Crystal record: CGe3 (Pmmn)

CGe3 was modelled from SnSi3 (Pmmn; itself made from Si by substitution) by replacing Sn by C, then replacing Si by Ge.

How was it computed?
Structure relaxed by r2SCAN in the program VASP. Relaxed separately: the machine-learned potential MACE-MPA-0 and BEEF-vdW (VASP).

Computing times, on virtual CPUs of a shared Intel Xeon server
Method | k-points | One run
r2SCAN (VASP) | 11×5×7 | not given
r2SCAN (GPAW) | 11×5×7 | 2.4 min on 4 CPUs
BEEF-vdW (VASP) | 11×5×7 | not given
r2SCAN+rVV10 (VASP) | 11×5×7 | not given
HSE06 (VASP) | 10×4×6 | not given
MACE-MPA-0 | n/a | under 1 s on 1 CPU
One run is the wall time to compute the 8-atom cell from scratch, at fixed geometry with those k-points, plus any analysis of its bands, orbitals and charges, which differs between methods. HSE06 (VASP) takes its exact exchange from every second k-point along each axis.

The formation energy's elemental references include diamond-cubic C. BEEF-vdW is a GGA with nonlocal correlation for dispersion forces, fitted with surface chemistry in mind. The density of states is a broadened average over interpolated bands, and can be 20% or more from the value at the Fermi level itself.

Where are the atoms?
The crystal is orthorhombic, Pmmn (No. 59, origin choice 1), with a = 3.602 Å, b = 7.265 Å, c = 5.192 Å. Its sites are Ge 2a (0, 0, 0.440), 4e (0, 0.266, 0.148); C 2b (0, 1/2, 0.348).

What does the calculation predict?
Formation energy (eV/atom): r2SCAN gives 0.409, MACE-MPA-0 gives 0.387, BEEF-vdW gives 0.428
Volume per atom (Å³): r2SCAN gives 16.99, MACE-MPA-0 gives 16.90, BEEF-vdW gives 17.83
Bulk modulus (GPa): MACE-MPA-0 gives 121
Density of states within 0.4 eV of E_F (states/eV per atom): r2SCAN gives 0.05, BEEF-vdW gives 0.08

It has no band gap in r2SCAN, and the states at the Fermi level are mainly Ge p. It has none in HSE06 either.

What is known of its stability?
At 0 K, MACE-MPA-0 finds no imaginary vibration in a supercell of 64 atoms. In r2SCAN it is unstable against its elements.